Trigonal NbSi2CGe2 from first principles

NbSi2CGe2 was derived from SnSi2CGe2 (P3m1; itself made from SiGe by substitution) by replacing Sn by Hf, then replacing Hf by Zr, then replacing Zr by Nb.

How was it computed?
The geometry is from PBEsol (VASP, 520 eV cutoff) under symmetry constraints. Values from the machine-learned potential PET-MAD-S 1.6 follow a separate relaxation.

Computing times, on virtual CPUs of a shared server
Method | k-points | One run
PBEsol (VASP) | 13×13×3 | not given
r2SCAN (GPAW) | 13×13×3 | 5.6 min on 2 CPUs
PET-MAD-S 1.6 | n/a | under 1 s on 1 CPU
One run is the wall time to compute the 6-atom cell from scratch, at fixed geometry with those k-points, plus any analysis of its bands, orbitals and charges, which differs between methods.

A machine-learned potential finds that this structure, once disturbed, distorts and gains at least 222 meV per atom. The density of states is a broadened average over interpolated bands, and can be 20% or more from the value at the Fermi level itself. The formation energy's elemental references include diamond-cubic C.

Where are the atoms?
{"space_group": "P3m1 (No. 156)", "abc_angstrom": [3.084, 3.084, 11.241], "angles": [90, 90, 120], "sites": [["C", "1c", 0.6667, 0.3333, 0.0876], ["Si", "1a", 0, 0, 0.0325], ["Si", "1c", 0.6667, 0.3333, 0.2566], ["Ge", "1b", 0.3333, 0.6667, 0.4131], ["Ge", "1a", 0, 0, 0.8192], ["Nb", "1b", 0.3333, 0.6667, 0.641]]}

What is known of its stability?
At 0 K, PET-MAD-S 1.6 finds it unstable against strain. In PBEsol it is unstable against its elements.

What does the calculation predict?
Property | Method and value
Formation energy (eV/atom) | PBEsol gives 0.215, PET-MAD-S 1.6 gives 0.296
Volume per atom (Å³) | PBEsol gives 15.44, PET-MAD-S 1.6 gives 15.62
Density of states at E_F (states/eV per atom) | PBEsol gives 0.39

It has no band gap in PBEsol, and the states at the Fermi level are mainly Nb d and Ge p.